Relaxed structures: SrCa2PbTe4

In SrCa2PbTe4, one Te atom in 16 (next to 3 Ca, 1 Pb and 2 Sr) was replaced by I or Bi. All runs used one cell of 32 atoms, in which the atoms and the lattice relaxed.

I substituting for Te (next to 3 Ca, 1 Pb and 2 Sr) in SrCa2PbTe4 (P2/m), 1 in 16, relaxed in r2SCAN:
32
Lattice="-5.2891 0 -7.5109 7.9644 9.264 -0.01 7.9644 -9.264 -0.01" pbc="T T T"
Pb -1.319 -2.307 -7.507
Pb 6.645 -2.325 -7.517
Sr 2.694 0.001 -7.492
Pb 6.642 2.316 -7.513
Sr 2.694 4.631 -7.492
Te 7.937 -4.635 -5.579
Te 4.017 -2.348 -5.56
Te -0.028 0.003 -5.569
Te 7.975 0.022 -5.577
Te 7.975 4.61 -5.577
Te 4.017 6.98 -5.56
I 3.959 -6.948 -5.525
Te 4.011 2.316 -5.546
Ca 1.344 -2.327 -3.769
Ca 9.308 -2.305 -3.779
Ca 5.304 -0.005 -3.785
Ca 1.327 2.316 -3.763
Ca 5.304 4.637 -3.785
Ca 5.372 -4.533 -3.689
Ca 9.226 2.316 -3.713
Ca 5.372 9.165 -3.689
Te 6.612 -6.948 -1.98
Te 2.686 -4.651 -1.97
Te 6.632 -2.257 -1.967
Te 10.651 0.019 -1.98
Te 6.626 2.316 -1.969
Te 6.632 6.889 -1.967
Te 2.669 0.003 -1.944
Te 2.669 4.629 -1.944
Pb 4.16 2.316 -0.154
Sr 7.919 -4.565 -0.072
Sr 7.919 9.197 -0.072

I substituting for Te (next to 3 Ca, 1 Pb and 2 Sr) in SrCa2PbTe4 (P2/m), 1 in 16, relaxed in PBEsol:
32
Lattice="-5.2228 0 -7.4026 7.8598 9.1115 -0.0064 7.8598 -9.1115 -0.0064" pbc="T T T"
Pb -1.298 -2.277 -7.403
Pb 6.562 -2.279 -7.409
Sr 2.655 0.001 -7.38
Pb 6.55 2.278 -7.4
Sr 2.655 4.555 -7.38
Te 7.828 -4.561 -5.498
Te 3.965 -2.308 -5.475
Te -0.032 0.006 -5.491
Te 7.866 0.022 -5.49
Te 3.958 2.278 -5.458
Te 7.866 4.534 -5.49
Te 3.965 6.864 -5.475
I 3.925 -6.834 -5.445
Ca 1.324 -2.286 -3.715
Ca 9.184 -2.27 -3.722
Ca 5.232 -0.005 -3.724
Ca 1.308 2.278 -3.706
Ca 9.108 2.278 -3.658
Ca 5.232 4.56 -3.724
Ca 5.294 -4.468 -3.637
Ca 5.294 9.024 -3.637
Te 6.52 -6.834 -1.948
Te 2.648 -4.571 -1.94
Te 6.543 -2.222 -1.937
Te 2.634 0.002 -1.912
Te 10.508 0.015 -1.946
Te 6.535 2.278 -1.936
Te 2.634 4.554 -1.912
Te 6.543 6.778 -1.937
Sr 7.816 -4.496 -0.062
Pb 4.09 2.278 -0.138
Sr 7.816 9.052 -0.062

Bi substituting for Te (next to 3 Ca, 1 Pb and 2 Sr) in SrCa2PbTe4 (P2/m), 1 in 16, spin-polarized, relaxed in r2SCAN:
32
Lattice="-5.2888 0 -7.4878 7.9761 9.2837 -0.0183 7.9761 -9.2837 -0.0183" pbc="T T T"
Pb -1.387 2.321 -7.362
Te 7.997 -4.627 -5.562
Te 4.028 -2.268 -5.562
Te 7.97 -0.011 -5.589
Te 4.031 2.321 -5.552
Te 7.97 4.653 -5.589
Te 4.028 6.91 -5.562
Bi 4.042 -6.963 -5.495
Te 0.021 -0.015 -5.543
Ca 5.368 -4.512 -3.764
Ca 1.356 -2.326 -3.752
Ca 9.332 -2.316 -3.77
Ca 5.33 0.035 -3.756
Ca 9.252 2.321 -3.767
Ca 5.33 4.607 -3.756
Ca 5.368 9.154 -3.764
Ca 1.349 2.321 -3.747
Te 6.616 -6.963 -2.01
Te 2.712 -4.643 -1.976
Te 6.646 -2.27 -1.972
Te 10.688 0.001 -1.994
Te 6.66 2.321 -2.001
Te 6.646 6.912 -1.972
Te 2.673 0.001 -1.948
Te 2.673 4.641 -1.948
Sr 7.962 -4.572 -0.031
Pb 3.971 -2.313 -0.011
Pb 11.947 -2.329 -0.03
Sr 7.985 0.038 -0.034
Pb 11.975 2.321 -0.04
Sr 7.985 4.604 -0.034
Sr 7.962 9.214 -0.031

Bi substituting for Te (next to 3 Ca, 1 Pb and 2 Sr) in SrCa2PbTe4 (P2/m), 1 in 16, spin-polarized, relaxed in PBEsol (doubtful):
32
Lattice="-5.1889 0 -7.389 7.8423 9.1463 -0.0298 7.8423 -9.1463 -0.0298" pbc="T T T"
Pb -1.278 -2.277 -7.398
Pb 6.564 -2.296 -7.428
Pb -1.38 2.287 -7.321
Te 7.863 -4.562 -5.502
Te 3.971 -2.254 -5.496
Te 0.02 -0.012 -5.472
Te 7.854 -0.007 -5.526
Te 3.977 2.287 -5.491
Te 7.854 4.581 -5.526
Te 3.971 6.827 -5.496
Bi 3.974 -6.86 -5.45
Ca 5.271 -4.485 -3.718
Ca 1.335 -2.292 -3.711
Ca 9.178 -2.282 -3.741
Ca 5.255 0.025 -3.726
Ca 1.331 2.287 -3.711
Ca 9.125 2.287 -3.72
Ca 5.255 4.548 -3.726
Ca 5.271 9.058 -3.718
Te 6.512 -6.86 -1.985
Te 6.532 -2.254 -1.959
Te 10.504 -0.004 -1.969
Te 6.542 2.287 -1.982
Te 6.532 6.827 -1.959
Te 2.662 -4.569 -1.939
Te 2.645 -0.003 -1.947
Te 2.645 4.576 -1.947
Sr 7.842 -4.523 -0.05
Sr 7.842 9.096 -0.05
Sr 7.842 0.029 -0.038
Pb 11.767 2.287 -0.048
Sr 7.842 4.544 -0.038
